Relaxed structures from a DFT study of In on Mo's site in MoS2 (R3m)

They can include metastable forms and reference structures, such as a clean host or a free molecule. Learned potentials proposed many of the starting structures, and made any amorphous part.

A periodic cell (InMo15S32, charge -1), relaxed in r2SCAN+rVV10:
48
Lattice="6.3508 -3.6667 -6.1949 0 7.3333 -6.1949 6.3508 3.6667 6.1949" pbc="T T T"
In 6.353 3.668 -12.37
S 6.354 -1.64 -7.785
S 4.76 0.971 -7.769
S 7.949 0.971 -7.768
S 3.201 3.644 -7.763
S 6.354 3.679 -7.771
S 1.719 6.326 -7.788
S 10.99 6.326 -7.791
Mo 4.758 -0.82 -6.202
Mo 7.95 -0.82 -6.201
Mo 3.19 1.839 -6.2
Mo 9.52 1.84 -6.199
Mo 6.355 1.866 -6.204
Mo 1.645 4.52 -6.196
Mo 11.065 4.52 -6.196
Mo 4.784 4.577 -6.204
Mo 7.927 4.577 -6.203
Mo 3.253 7.303 -6.197
Mo 9.457 7.304 -6.199
S 6.353 -1.627 -4.602
S 4.762 0.974 -4.631
S 7.947 0.974 -4.631
S 3.211 3.639 -4.634
S 9.5 3.641 -4.633
S 6.355 3.68 -4.639
S 1.734 6.32 -4.591
S 10.976 6.322 -4.592
S 4.803 6.409 -4.637
S 7.908 6.409 -4.638
S 4.798 -0.92 -1.565
S 7.91 -0.92 -1.566
S 6.352 1.84 -1.56
S 4.769 4.577 -1.556
S 7.938 4.577 -1.557
S 3.156 7.311 -1.568
S 3.16 1.827 -1.542
S 9.546 1.828 -1.544
S 6.354 7.329 -1.542
Mo 6.355 0.004 -0.005
Mo 4.764 2.743 -0.001
Mo 7.944 2.744 -0.002
Mo 6.355 5.49 0.001
S 3.159 1.827 1.535
S 9.548 1.827 1.533
S 6.354 7.332 1.538
S 6.354 1.838 1.555
S 4.767 4.575 1.556
S 7.943 4.575 1.555

A periodic cell (InMo15S32, charge -1, atomic moments summing to 1.7 μB), relaxed in r2SCAN+rVV10:
48
Lattice="6.3508 -3.6667 -6.1949 0 7.3333 -6.1949 6.3508 3.6667 6.1949" pbc="T T T"
In 6.353 3.676 -12.364
S 6.351 -1.649 -7.79
S 4.76 0.976 -7.771
S 7.95 0.973 -7.77
S 6.354 3.678 -7.766
S 1.704 6.344 -7.783
S 11.001 6.346 -7.784
Mo 4.756 -0.8 -6.2
Mo 7.956 -0.805 -6.2
Mo 3.188 1.849 -6.202
Mo 9.523 1.848 -6.202
Mo 6.355 1.863 -6.204
Mo 4.779 4.58 -6.203
Mo 7.93 4.58 -6.202
Mo 3.256 7.286 -6.197
Mo 9.448 7.282 -6.197
S 6.352 -1.63 -4.594
S 4.76 0.981 -4.63
S 7.951 0.977 -4.631
S 3.201 3.647 -4.631
S 9.509 3.647 -4.631
S 6.355 3.678 -4.642
S 1.72 6.333 -4.594
S 10.986 6.334 -4.592
S 4.805 6.404 -4.631
S 7.902 6.402 -4.629
S 4.799 -0.925 -1.571
S 7.906 -0.927 -1.573
S 6.354 1.838 -1.561
S 4.768 4.573 -1.558
S 7.942 4.574 -1.558
S 3.164 7.32 -1.573
S 9.544 7.32 -1.573
S 3.159 1.827 -1.537
S 9.55 1.826 -1.535
S 6.353 7.313 -1.55
Mo 6.355 0.001 -0.005
Mo 4.769 2.743 -0.003
Mo 7.942 2.744 -0.002
Mo 6.356 5.484 -0.001
Mo 4.736 8.168 -0.001
Mo 7.974 8.17 -0.001
S 3.158 1.827 1.529
S 9.553 1.826 1.528
S 6.354 7.313 1.543
S 6.355 1.836 1.557
S 4.765 4.572 1.554
S 7.946 4.573 1.553

A periodic cell (InMo15S32, charge +1, atomic moments summing to 1.7 μB), relaxed in r2SCAN+rVV10:
48
Lattice="6.3508 -3.6667 -6.1949 0 7.3333 -6.1949 6.3508 3.6667 6.1949" pbc="T T T"
In 6.354 3.676 -12.36
S 6.354 -1.643 -7.785
S 4.755 0.973 -7.766
S 7.953 0.972 -7.766
S 6.353 3.675 -7.767
S 1.727 6.333 -7.791
S 10.981 6.332 -7.794
Mo 4.76 -0.814 -6.2
Mo 7.95 -0.814 -6.199
Mo 3.178 1.835 -6.199
Mo 6.355 1.862 -6.2
Mo 1.657 4.524 -6.196
Mo 11.051 4.524 -6.198
Mo 4.781 4.578 -6.202
Mo 7.929 4.578 -6.203
Mo 3.266 7.294 -6.199
Mo 9.443 7.293 -6.204
S 6.354 -1.629 -4.599
S 4.754 0.975 -4.63
S 7.955 0.975 -4.63
S 3.209 3.636 -4.63
S 9.5 3.637 -4.631
S 6.355 3.678 -4.638
S 1.746 6.322 -4.586
S 10.961 6.322 -4.589
S 4.809 6.407 -4.63
S 7.902 6.406 -4.632
S 4.804 -0.924 -1.573
S 7.902 -0.925 -1.574
S 6.353 1.841 -1.565
S 4.774 4.574 -1.56
S 7.933 4.575 -1.56
S 3.154 7.306 -1.572
S 9.552 7.307 -1.571
S 3.16 1.829 -1.543
S 9.548 1.829 -1.546
S 6.354 7.336 -1.545
Mo 6.355 0.01 -0.006
Mo 4.767 2.744 -0.003
Mo 7.943 2.743 -0.004
Mo 3.182 5.502 -0.005
Mo 6.355 5.493 -0.002
S 3.161 1.829 1.536
S 9.549 1.827 1.533
S 6.354 7.338 1.538
S 6.355 1.839 1.558
S 4.774 4.574 1.557
S 7.935 4.573 1.557

A periodic cell (InMo15S32, charge +3), relaxed in r2SCAN+rVV10:
48
Lattice="6.3508 -3.6667 -6.1949 0 7.3333 -6.1949 6.3508 3.6667 6.1949" pbc="T T T"
S 6.354 -1.643 -7.796
S 4.749 0.969 -7.76
S 3.201 3.636 -7.756
S 6.353 3.669 -7.765
S 1.742 6.339 -7.79
S 10.966 6.339 -7.795
In 6.355 -3.642 -6.165
Mo 4.758 -0.819 -6.199
Mo 7.952 -0.82 -6.196
Mo 6.355 1.856 -6.196
Mo 1.663 4.541 -6.196
Mo 11.046 4.54 -6.201
Mo 4.785 4.579 -6.199
Mo 7.925 4.579 -6.2
Mo 3.278 7.288 -6.2
Mo 9.431 7.288 -6.208
S 6.354 -1.634 -4.589
S 4.745 0.969 -4.632
S 7.963 0.97 -4.632
S 3.206 3.632 -4.636
S 9.504 3.633 -4.639
S 6.355 3.674 -4.634
S 1.765 6.325 -4.587
S 10.944 6.325 -4.592
S 4.819 6.408 -4.621
S 7.894 6.408 -4.624
S 4.814 -0.926 -1.579
S 7.891 -0.927 -1.581
S 6.352 1.843 -1.573
S 9.543 1.832 -1.552
S 1.608 4.634 -1.564
S 4.781 4.571 -1.568
S 7.926 4.573 -1.568
S 3.155 7.301 -1.563
S 6.355 7.345 -1.551
S 3.163 1.83 -1.547
Mo 6.355 0.015 -0.004
Mo 4.772 2.743 -0.005
Mo 7.938 2.743 -0.007
Mo 3.196 5.492 -0.004
Mo 6.355 5.505 -0.006
Mo 9.513 5.492 -0.004
S 3.168 1.83 1.541
S 9.542 1.828 1.536
S 6.353 7.344 1.541
S 6.355 1.842 1.563
S 4.785 4.571 1.56
S 7.924 4.57 1.559

A periodic cell (InMo15S32, atomic moments summing to 0.8 μB), relaxed in r2SCAN+rVV10:
48
Lattice="6.3508 -3.6667 -6.1949 0 7.3333 -6.1949 6.3508 3.6667 6.1949" pbc="T T T"
S 6.348 -1.658 -7.795
S 4.76 0.97 -7.775
S 3.212 3.642 -7.775
S 6.353 3.673 -7.774
S 1.72 6.328 -7.796
S 10.975 6.33 -7.804
Mo 4.754 -0.818 -6.208
Mo 7.958 -0.829 -6.205
Mo 3.185 1.838 -6.206
Mo 6.355 1.859 -6.208
Mo 1.672 4.525 -6.203
Mo 11.04 4.522 -6.206
Mo 4.784 4.579 -6.208
Mo 7.923 4.579 -6.209
Mo 3.262 7.311 -6.204
Mo 9.434 7.302 -6.209
In 12.697 7.333 -6.19
S 6.346 -1.652 -4.611
S 4.759 0.971 -4.637
S 7.951 0.964 -4.638
S 3.218 3.637 -4.634
S 9.493 3.638 -4.637
S 6.355 3.675 -4.645
S 1.732 6.322 -4.6
S 10.962 6.324 -4.599
S 4.802 6.41 -4.637
S 7.9 6.407 -4.636
S 4.796 -0.921 -1.578
S 7.9 -0.925 -1.583
S 3.169 1.835 -1.551
S 6.353 1.839 -1.567
S 9.539 1.831 -1.552
S 1.601 4.628 -1.576
S 4.774 4.58 -1.564
S 7.936 4.583 -1.565
S 3.146 7.305 -1.579
S 6.352 7.345 -1.546
Mo 6.353 0.001 -0.012
Mo 4.77 2.748 -0.008
Mo 7.94 2.751 -0.01
Mo 3.176 5.502 -0.01
Mo 6.356 5.497 -0.007
S 3.169 1.834 1.531
S 6.357 1.837 1.548
S 9.541 1.828 1.524
S 7.939 4.58 1.55
S 6.351 7.349 1.526
S 4.774 4.579 1.551

A periodic cell (InMo15S32, atomic moments summing to 2.6 μB), relaxed in r2SCAN+rVV10:
48
Lattice="6.3508 -3.6667 -6.1949 0 7.3333 -6.1949 6.3508 3.6667 6.1949" pbc="T T T"
In 6.354 3.679 -12.362
S 6.354 -1.666 -7.791
S 4.758 0.962 -7.769
S 3.208 3.643 -7.77
S 6.354 3.671 -7.765
S 1.719 6.341 -7.787
S 10.989 6.341 -7.787
Mo 4.749 -0.819 -6.199
Mo 7.961 -0.819 -6.199
Mo 3.183 1.837 -6.201
Mo 6.355 1.854 -6.203
Mo 1.667 4.522 -6.197
Mo 11.043 4.522 -6.197
Mo 4.784 4.579 -6.202
Mo 7.926 4.579 -6.202
Mo 3.271 7.301 -6.198
Mo 9.439 7.301 -6.198
S 6.355 -1.651 -4.594
S 4.757 0.967 -4.63
S 7.952 0.967 -4.631
S 3.214 3.638 -4.629
S 9.495 3.638 -4.629
S 6.354 3.671 -4.641
S 1.738 6.329 -4.589
S 10.97 6.328 -4.588
S 4.808 6.405 -4.627
S 7.901 6.405 -4.626
S 4.802 -0.925 -1.575
S 7.906 -0.925 -1.575
S 6.354 1.837 -1.562
S 1.599 4.63 -1.574
S 4.774 4.58 -1.561
S 7.934 4.58 -1.56
S 3.149 7.31 -1.575
S 3.169 1.833 -1.542
S 9.539 1.833 -1.542
S 6.354 7.344 -1.541
Mo 6.355 -0.003 -0.005
Mo 7.938 2.75 -0.003
Mo 4.771 2.75 -0.004
Mo 3.176 5.504 -0.007
Mo 6.355 5.497 -0.003
S 3.169 1.834 1.533
S 9.54 1.833 1.534
S 6.354 7.345 1.533
S 6.354 1.836 1.555
S 4.772 4.58 1.555
S 7.936 4.58 1.555

A periodic cell (InMo15S32, charge +2, atomic moments summing to 0.8 μB), relaxed in r2SCAN+rVV10:
48
Lattice="6.3508 -3.6667 -6.1949 0 7.3333 -6.1949 6.3508 3.6667 6.1949" pbc="T T T"
S 6.353 -1.621 -7.795
S 4.75 0.979 -7.763
S 7.958 0.979 -7.763
S 6.353 3.674 -7.768
S 1.721 6.343 -7.788
S 10.986 6.344 -7.79
In 6.353 -3.627 -6.16
Mo 4.763 -0.801 -6.198
Mo 7.948 -0.803 -6.199
Mo 6.355 1.864 -6.199
Mo 1.634 4.522 -6.198
Mo 4.78 4.578 -6.202
Mo 7.929 4.578 -6.203
Mo 3.261 7.271 -6.201
Mo 9.447 7.27 -6.204
S 6.354 -1.603 -4.586
S 4.748 0.983 -4.631
S 7.962 0.982 -4.632
S 3.199 3.64 -4.634
S 9.511 3.64 -4.635
S 6.355 3.678 -4.637
S 1.74 6.331 -4.591
S 10.966 6.33 -4.592
S 4.812 6.403 -4.629
S 7.897 6.402 -4.63
S 4.808 -0.927 -1.575
S 7.898 -0.928 -1.576
S 6.354 1.839 -1.573
S 4.776 4.563 -1.564
S 7.933 4.564 -1.564
S 3.164 7.308 -1.569
S 6.354 7.316 -1.556
S 9.543 7.309 -1.568
S 3.152 1.827 -1.541
S 9.556 1.827 -1.541
Mo 6.355 0.016 -0.005
Mo 4.773 2.736 -0.003
Mo 7.937 2.736 -0.003
Mo 3.191 5.5 -0.005
Mo 6.355 5.485 -0.004
Mo 9.519 5.5 -0.004
Mo 4.725 8.187 -0.005
S 3.154 1.828 1.533
S 9.556 1.826 1.532
S 6.353 7.317 1.545
S 6.355 1.837 1.567
S 4.777 4.563 1.558
S 7.933 4.563 1.558

A periodic cell (InMo15S32, charge -3), relaxed in r2SCAN+rVV10:
48
Lattice="6.3508 -3.6667 -6.1949 0 7.3333 -6.1949 6.3508 3.6667 6.1949" pbc="T T T"
S 6.352 -1.676 -7.774
S 4.765 0.952 -7.754
S 7.938 0.953 -7.754
S 3.21 3.647 -7.753
S 9.493 3.648 -7.752
S 1.699 6.34 -7.756
S 11.003 6.339 -7.759
S 6.351 3.671 -7.744
S 4.794 6.407 -7.747
S 7.91 6.407 -7.746
In 6.352 -3.645 -6.163
Mo 4.728 -0.825 -6.18
Mo 7.977 -0.824 -6.179
Mo 3.209 1.848 -6.183
Mo 6.353 1.848 -6.185
Mo 9.497 1.848 -6.182
Mo 1.655 4.501 -6.179
Mo 11.05 4.501 -6.179
Mo 4.779 4.577 -6.183
Mo 7.926 4.577 -6.182
Mo 3.271 7.319 -6.175
Mo 6.353 7.309 -6.178
Mo 9.435 7.319 -6.175
S 6.352 -1.662 -4.578
S 4.766 0.957 -4.609
S 7.938 0.958 -4.608
S 3.214 3.642 -4.608
S 9.491 3.642 -4.607
S 6.352 3.668 -4.624
S 1.712 6.33 -4.584
S 10.994 6.331 -4.585
S 4.798 6.403 -4.608
S 7.907 6.403 -4.607
S 3.175 1.83 -1.519
S 6.351 1.831 -1.53
S 9.527 1.829 -1.52
S 4.76 4.583 -1.532
S 7.942 4.584 -1.532
S 6.351 7.334 -1.519
Mo 4.762 2.747 0.02
Mo 7.942 2.747 0.019
Mo 6.352 5.497 0.019
S 6.352 7.338 1.547
S 3.171 1.829 1.553
S 6.352 1.831 1.571
S 9.532 1.829 1.552
S 4.757 4.584 1.57
S 7.947 4.584 1.569

A periodic cell (InMo15S32, charge -2, atomic moments summing to 0.9 μB), relaxed in r2SCAN+rVV10:
48
Lattice="6.3508 -3.6667 -6.1949 0 7.3333 -6.1949 6.3508 3.6667 6.1949" pbc="T T T"
In 6.353 3.667 -12.37
S 6.354 -1.656 -7.78
S 4.764 0.967 -7.772
S 7.944 0.968 -7.772
S 3.206 3.649 -7.77
S 6.354 3.678 -7.766
S 1.704 6.332 -7.783
S 11.004 6.332 -7.784
Mo 4.747 -0.816 -6.2
Mo 7.961 -0.815 -6.2
Mo 3.201 1.848 -6.202
Mo 9.509 1.849 -6.201
Mo 6.355 1.861 -6.204
Mo 1.648 4.502 -6.196
Mo 11.061 4.502 -6.196
Mo 4.78 4.58 -6.203
Mo 7.93 4.58 -6.203
Mo 3.261 7.31 -6.197
Mo 6.355 7.323 -6.2
Mo 9.449 7.312 -6.197
S 6.355 -1.642 -4.606
S 4.765 0.971 -4.629
S 7.944 0.972 -4.629
S 3.214 3.643 -4.628
S 9.496 3.644 -4.627
S 6.355 3.678 -4.643
S 1.721 6.324 -4.596
S 10.989 6.324 -4.594
S 4.8 6.407 -4.633
S 7.91 6.408 -4.633
S 4.795 -0.922 -1.569
S 7.914 -0.922 -1.569
S 6.353 1.837 -1.554
S 4.764 4.582 -1.554
S 7.943 4.582 -1.554
S 3.151 7.316 -1.575
S 3.166 1.828 -1.541
S 9.541 1.829 -1.541
S 6.353 7.328 -1.54
Mo 4.763 2.747 -0.002
Mo 7.946 2.747 -0.003
Mo 6.355 5.492 0.001
S 3.164 1.828 1.533
S 6.355 1.835 1.549
S 9.543 1.829 1.532
S 6.354 7.33 1.535
S 4.761 4.58 1.552
S 7.948 4.58 1.551

A periodic cell (InMo31S64, charge +1, atomic moments summing to 1.7 μB), relaxed in r2SCAN+rVV10:
96
Lattice="-12.7017 0 0 -6.3508 -11 0 -6.3508 -3.6667 12.3898" pbc="T T T"
In -19.05 -10.99 0.035
Mo -14.293 -8.243 -0.001
Mo -7.948 -8.148 0.001
Mo -4.754 -8.145 0.001
Mo -12.704 -5.493 0.001
Mo -6.352 -5.468 -0.001
Mo -3.173 -5.492 -0.001
Mo -1.662 -2.801 0
S -15.891 -9.169 1.54
S -9.515 -9.165 1.539
S -12.7 -3.649 1.539
S -12.703 -9.154 1.557
S -6.352 -8.979 1.615
S -14.284 -6.416 1.559
S -11.122 -6.416 1.558
S -7.95 -6.362 1.565
S -4.753 -6.361 1.567
S -9.493 -3.69 1.564
S -6.35 -3.656 1.563
S -3.207 -3.688 1.566
S -10.961 -1.001 1.615
S -1.735 -0.997 1.616
S -7.896 -0.922 1.564
S -4.802 -0.92 1.564
S -19.053 -10.992 4.644
S -15.875 -10.994 4.646
S -12.701 -10.993 4.644
S -9.528 -10.993 4.647
S -17.464 -8.24 4.646
S -14.291 -8.243 4.643
S -11.113 -8.243 4.643
S -7.94 -8.24 4.647
S -15.877 -5.492 4.643
S -12.702 -5.49 4.644
S -9.526 -5.493 4.644
S -6.351 -5.494 4.646
S -14.291 -2.744 4.646
S -11.113 -2.744 4.647
S -7.939 -2.743 4.647
S -4.763 -2.743 4.647
Mo -19.054 -12.828 6.196
Mo -15.877 -12.827 6.198
Mo -12.702 -12.826 6.198
Mo -9.528 -12.827 6.198
Mo -17.465 -10.076 6.196
Mo -14.29 -10.075 6.196
Mo -11.115 -10.075 6.197
Mo -7.941 -10.076 6.197
Mo -15.878 -7.325 6.197
Mo -12.703 -7.325 6.194
Mo -9.528 -7.325 6.197
Mo -6.352 -7.327 6.198
Mo -14.291 -4.577 6.197
Mo -11.115 -4.577 6.197
Mo -7.94 -4.578 6.198
Mo -4.764 -4.578 6.198
S -19.052 -10.994 7.747
S -12.702 -10.992 7.748
S -14.289 -8.243 7.747
S -11.115 -8.242 7.748
S -15.875 -5.495 7.749
S -12.702 -5.494 7.748
S -9.528 -5.494 7.749
S -15.877 -10.993 7.75
S -9.527 -10.993 7.751
S -17.464 -8.244 7.751
S -7.939 -8.243 7.751
S -6.35 -5.495 7.752
S -14.289 -2.744 7.752
S -11.115 -2.744 7.751
S -7.938 -2.744 7.751
S -4.763 -2.744 7.751
S -22.243 -12.832 10.85
S -19.054 -12.818 10.831
S -15.864 -12.83 10.85
S -12.702 -12.663 10.795
S -20.634 -10.081 10.832
S -17.475 -10.081 10.832
S -14.299 -10.03 10.824
S -11.105 -10.029 10.824
S -15.847 -7.354 10.824
S -9.555 -7.352 10.823
S -12.701 -7.322 10.823
S -17.334 -4.654 10.793
S -8.066 -4.652 10.793
S -14.25 -4.587 10.823
S -11.151 -4.586 10.822
S -19.052 -7.317 10.851
Mo -19.053 -14.654 12.387
Mo -17.466 -11.91 12.388
Mo -15.881 -9.16 12.388
Mo -17.392 -6.466 12.388
Mo -14.273 -6.416 12.387
Mo -11.132 -6.415 12.388
Mo -15.793 -3.696 12.387
Mo -9.609 -3.694 12.388

A periodic cell (InMo31S64, charge -1, atomic moments summing to 1.7 μB), relaxed in r2SCAN+rVV10:
96
Lattice="-12.7017 0 0 -6.3508 -11 0 -6.3508 -3.6667 12.3898" pbc="T T T"
In -19.051 -10.986 0.03
Mo -14.292 -8.248 0
Mo -11.114 -8.248 0
Mo -7.95 -8.128 0
Mo -4.744 -8.129 0.001
Mo -12.702 -5.503 0.001
Mo -14.316 -2.814 0.003
Mo -11.084 -2.813 0.002
Mo -9.446 -0.037 0
Mo -3.259 -0.044 0
S -15.895 -9.169 1.537
S -9.507 -9.169 1.533
S -12.702 -9.158 1.556
S -6.354 -8.966 1.611
S -14.293 -6.418 1.552
S -11.113 -6.419 1.554
S -4.756 -6.353 1.571
S -7.947 -6.349 1.569
S -12.701 -3.677 1.551
S -9.507 -3.678 1.564
S -6.351 -3.651 1.56
S -3.192 -3.677 1.561
S -10.978 -0.986 1.608
S -1.723 -0.982 1.611
S -7.899 -0.925 1.568
S -4.805 -0.924 1.569
S -19.053 -10.991 4.636
S -15.875 -10.992 4.639
S -12.701 -10.991 4.638
S -9.528 -10.992 4.639
S -17.463 -8.24 4.64
S -14.291 -8.242 4.636
S -11.112 -8.242 4.636
S -7.94 -8.239 4.64
S -15.877 -5.491 4.638
S -12.702 -5.491 4.636
S -9.526 -5.492 4.639
S -6.351 -5.491 4.642
S -14.29 -2.743 4.64
S -11.113 -2.743 4.64
S -7.938 -2.742 4.641
S -4.763 -2.742 4.641
Mo -19.053 -12.825 6.193
Mo -15.877 -12.825 6.194
Mo -12.702 -12.823 6.194
Mo -9.528 -12.825 6.194
Mo -17.465 -10.074 6.192
Mo -14.29 -10.074 6.192
Mo -11.115 -10.074 6.193
Mo -7.94 -10.074 6.192
Mo -15.877 -7.323 6.193
Mo -12.702 -7.325 6.19
Mo -9.528 -7.323 6.194
Mo -6.352 -7.324 6.194
Mo -14.29 -4.575 6.192
Mo -11.115 -4.575 6.193
Mo -7.94 -4.575 6.196
Mo -4.763 -4.575 6.195
S -19.053 -10.991 7.747
S -15.877 -10.991 7.749
S -12.702 -10.989 7.747
S -9.527 -10.991 7.75
S -17.464 -8.242 7.75
S -14.289 -8.241 7.747
S -11.116 -8.241 7.747
S -15.875 -5.492 7.749
S -12.702 -5.494 7.746
S -9.529 -5.492 7.749
S -14.29 -2.742 7.75
S -11.114 -2.742 7.75
S -7.939 -8.242 7.75
S -6.351 -5.492 7.753
S -7.938 -2.741 7.751
S -4.764 -2.741 7.752
S -19.052 -12.823 10.834
S -12.704 -12.652 10.797
S -20.641 -10.085 10.839
S -17.465 -10.086 10.837
S -14.297 -10.019 10.818
S -11.107 -10.022 10.817
S -19.052 -7.344 10.843
S -15.861 -7.342 10.824
S -12.701 -7.317 10.825
S -9.539 -7.341 10.828
S -17.345 -4.643 10.801
S -14.253 -4.59 10.821
S -11.152 -4.59 10.82
S -8.056 -4.638 10.8
S -22.245 -12.835 10.855
S -15.858 -12.835 10.858
Mo -19.054 -14.664 12.388
Mo -9.537 -9.151 12.388
Mo -15.871 -9.148 12.388
Mo -12.702 -9.129 12.387
Mo -14.278 -6.413 12.388
Mo -11.128 -6.413 12.388

A periodic cell (InMo31S64, atomic moments summing to 0.8 μB), relaxed in r2SCAN+rVV10:
96
Lattice="-12.7017 0 0 -6.3508 -11 0 -6.3508 -3.6667 12.3898" pbc="T T T"
In -6.357 -11.001 0.02
Mo -14.29 -8.245 0
Mo -11.112 -8.244 -0.001
Mo -4.741 -8.163 0
Mo -12.701 -5.496 0.001
Mo -3.177 -5.495 -0.001
Mo -11.035 -2.803 0
Mo -1.662 -2.812 0
Mo -9.447 -0.016 0
S -15.882 -9.166 1.546
S -9.513 -9.168 1.537
S -12.701 -3.65 1.54
S -12.7 -9.158 1.555
S -6.358 -8.992 1.604
S -14.284 -6.415 1.557
S -11.118 -6.416 1.557
S -7.947 -6.364 1.568
S -4.755 -6.372 1.564
S -9.488 -3.694 1.569
S -6.35 -3.66 1.563
S -3.21 -3.692 1.567
S -10.969 -1.007 1.606
S -1.741 -1.005 1.614
S -7.901 -0.923 1.563
S -4.804 -0.924 1.564
S -19.053 -10.996 4.64
S -15.875 -10.997 4.642
S -12.701 -10.997 4.64
S -9.528 -10.997 4.643
S -17.464 -8.245 4.642
S -14.29 -8.247 4.638
S -11.112 -8.247 4.639
S -7.939 -8.245 4.643
S -15.877 -5.496 4.64
S -12.702 -5.494 4.639
S -9.526 -5.496 4.64
S -6.351 -5.496 4.643
S -14.291 -2.748 4.643
S -11.113 -2.748 4.643
S -7.938 -2.747 4.643
S -4.763 -2.747 4.643
Mo -19.053 -12.831 6.194
Mo -15.877 -12.83 6.196
Mo -12.702 -12.829 6.196
Mo -9.527 -12.83 6.196
Mo -17.465 -10.079 6.194
Mo -14.29 -10.079 6.194
Mo -11.115 -10.079 6.195
Mo -7.94 -10.079 6.194
Mo -15.877 -7.329 6.194
Mo -12.702 -7.329 6.191
Mo -9.528 -7.329 6.194
Mo -6.351 -7.329 6.196
Mo -14.29 -4.581 6.195
Mo -11.115 -4.581 6.195
Mo -7.94 -4.581 6.197
Mo -4.763 -4.58 6.197
S -19.053 -10.997 7.747
S -12.702 -10.994 7.748
S -14.288 -8.246 7.747
S -11.115 -8.246 7.748
S -15.875 -5.498 7.749
S -12.702 -5.498 7.748
S -9.529 -5.498 7.749
S -15.877 -10.996 7.75
S -9.527 -10.996 7.751
S -17.464 -8.247 7.75
S -7.939 -8.246 7.75
S -6.351 -5.497 7.753
S -14.289 -2.748 7.751
S -11.114 -2.748 7.751
S -7.938 -2.747 7.752
S -4.764 -2.747 7.753
S -22.233 -12.832 10.845
S -19.051 -12.823 10.834
S -12.707 -12.671 10.797
S -20.633 -10.081 10.835
S -17.47 -10.082 10.833
S -14.297 -10.032 10.82
S -11.105 -10.041 10.826
S -15.841 -7.359 10.82
S -9.558 -7.358 10.822
S -12.701 -7.327 10.823
S -17.333 -4.667 10.797
S -8.079 -4.665 10.788
S -14.255 -4.589 10.826
S -11.153 -4.591 10.822
S -15.865 -12.834 10.85
S -19.051 -7.319 10.852
Mo -19.053 -14.662 12.388
Mo -14.295 -11.815 12.388
Mo -15.874 -9.16 12.388
Mo -12.702 -9.14 12.388
Mo -14.274 -6.421 12.388
Mo -11.132 -6.422 12.388
Mo -9.615 -3.693 12.388

A periodic cell (InMo31S64, charge -3), relaxed in r2SCAN+rVV10:
96
Lattice="-12.7017 0 0 -6.3508 -11 0 -6.3508 -3.6667 12.3898" pbc="T T T"
In -19.048 -10.986 0.018
Mo -14.289 -8.249 0.007
Mo -11.116 -8.248 0.007
Mo -7.975 -8.153 0.007
Mo -4.728 -8.155 0.008
Mo -12.702 -5.502 0.007
Mo -9.502 -5.483 0.003
Mo -6.35 -5.483 0.003
Mo -3.198 -5.486 0.004
Mo -11.051 -2.826 0.006
Mo -7.925 -2.755 0.003
Mo -4.777 -2.756 0.003
Mo -1.65 -2.826 0.007
Mo -9.431 -0.016 0.007
Mo -6.353 -0.022 0.004
Mo -3.272 -0.014 0.007
S -15.881 -9.169 1.543
S -9.524 -9.168 1.542
S -12.702 -3.663 1.541
S -12.703 -9.169 1.557
S -6.354 -9.011 1.61
S -14.293 -6.414 1.557
S -11.11 -6.413 1.557
S -7.942 -6.374 1.577
S -4.758 -6.375 1.577
S -9.492 -3.687 1.577
S -6.35 -3.665 1.562
S -3.207 -3.688 1.576
S -10.988 -0.995 1.607
S -1.709 -0.988 1.604
S -7.903 -0.931 1.577
S -4.799 -0.93 1.576
S -19.052 -10.999 4.63
S -15.876 -11 4.634
S -12.701 -10.998 4.634
S -9.526 -11 4.634
S -17.464 -8.247 4.635
S -14.289 -8.249 4.632
S -11.113 -8.249 4.632
S -7.939 -8.247 4.635
S -15.877 -5.498 4.634
S -12.701 -5.498 4.632
S -9.526 -5.499 4.635
S -6.35 -5.498 4.639
S -14.29 -2.749 4.634
S -11.113 -2.75 4.635
S -7.938 -2.749 4.638
S -4.763 -2.749 4.639
Mo -12.703 -12.831 6.193
Mo -17.465 -10.082 6.189
Mo -14.29 -10.082 6.189
Mo -11.114 -10.081 6.19
Mo -7.939 -10.082 6.189
Mo -15.876 -7.33 6.19
Mo -12.701 -7.332 6.187
Mo -9.527 -7.332 6.191
Mo -6.351 -7.332 6.191
Mo -14.29 -4.583 6.19
Mo -11.114 -4.582 6.191
Mo -7.94 -4.581 6.194
Mo -4.762 -4.582 6.194
Mo -12.702 -1.832 6.189
Mo -9.526 -1.832 6.192
Mo -3.176 -1.832 6.191
S -19.052 -10.998 7.746
S -15.877 -10.998 7.748
S -12.702 -10.996 7.746
S -9.526 -10.999 7.748
S -17.464 -8.248 7.748
S -14.288 -8.248 7.745
S -11.115 -8.248 7.746
S -7.939 -8.249 7.749
S -15.875 -5.499 7.748
S -12.702 -5.5 7.745
S -9.528 -5.499 7.748
S -14.289 -2.749 7.748
S -11.114 -2.749 7.749
S -6.351 -5.498 7.753
S -7.938 -2.749 7.754
S -4.764 -2.749 7.753
S -19.053 -12.833 10.845
S -12.704 -12.686 10.801
S -20.642 -10.082 10.845
S -17.462 -10.081 10.845
S -14.292 -10.044 10.822
S -11.109 -10.046 10.823
S -15.845 -7.352 10.821
S -9.554 -7.353 10.823
S -12.701 -7.331 10.834
S -17.346 -4.656 10.804
S -14.257 -4.595 10.823
S -11.146 -4.594 10.824
S -8.051 -4.649 10.807
S -22.23 -12.835 10.863
S -15.876 -12.834 10.862
S -19.052 -7.332 10.862
